Cubic TiNbSi2 from first principles

This crystal was built from TiNbRu2 (Fm-3m; itself made from NbRu by substitution) by replacing Ru by Si.

GPAW relaxed the cell in PBEsol, with GPAW's PBE PAW data sets, plane waves to 550 eV, Gaussian smearing of 0.1 eV. A copy was also relaxed with the machine-learned potential MACE-MPA-0.

Computing times, on virtual CPUs of a shared server
Method | k-points | One run
PBEsol (GPAW) | 10×10×10 | 39 s on 2 CPUs
r2SCAN+rVV10 (VASP) | 10×10×10 | not given
MACE-MPA-0 | n/a | under 1 s on 1 CPU
One run is the wall time to compute the 4-atom cell from scratch, at fixed geometry with those k-points, plus any analysis of its bands, orbitals and charges, which differs between methods.

A machine-learned potential finds that this structure, once disturbed, distorts and gains at least 229 meV per atom. The plasma energy is the unscreened one, from the bands' slopes on the Fermi surface, which was sampled on a fine grid of its own, and not on the k-mesh. It is not the plasmon's energy, which is shifted by transitions between bands. Among metals that have been measured, Drude fits to optical data mostly come within 10% of such values for simple and noble metals. They are up to about 40% lower for transition metals and their compounds, and lower still for strongly correlated ones. The product ρλ of resistivity and mean free path follows from the Fermi surface alone, which was sampled on a fine grid of its own, and not on the k-mesh. It assumes one mean free path λ for all electrons, and gives neither ρ nor λ by itself. The smaller it is, the less resistivity a thin film's or wire's surfaces add. As a guide to real films it is rough: among metals that have been measured, fits to resistivity against thickness match it for some, and are larger for most, at times tenfold.

Method | Formation energy (eV/atom) | Volume per atom (Å³) | Drude plasma energy (mean over directions), in eV | Resistivity times mean free path, ρλ (mean over directions), in 10⁻¹⁶ Ω m²
PBEsol | −0.310 | 14.97 | 5.40 | 7.53
MACE-MPA-0 | −0.285 | 16.13 | n/a | n/a

It has no band gap in PBEsol, and the states at the Fermi level are mainly Ti d and Nb d. OptB88-vdW in the program VASP disagrees on the formation energy, giving −0.149 eV/atom.

At 0 K, optB88-vdW in the program VASP finds no imaginary vibration at the zone centre, though MACE-MPA-0 finds it unstable against strain.

data_TiNbSi2
_symmetry_space_group_name_H-M 'Fm-3m'
_symmetry_Int_Tables_number 225
_cell_length_a 6.211
_cell_length_b 6.211
_cell_length_c 6.211
_cell_angle_alpha 90
_cell_angle_beta 90
_cell_angle_gamma 90
loop_
_atom_site_label
_atom_site_fract_x
_atom_site_fract_y
_atom_site_fract_z
Ti1 0 0 0
Nb1 0 0 0.5
Si1 0.25 0.25 0.25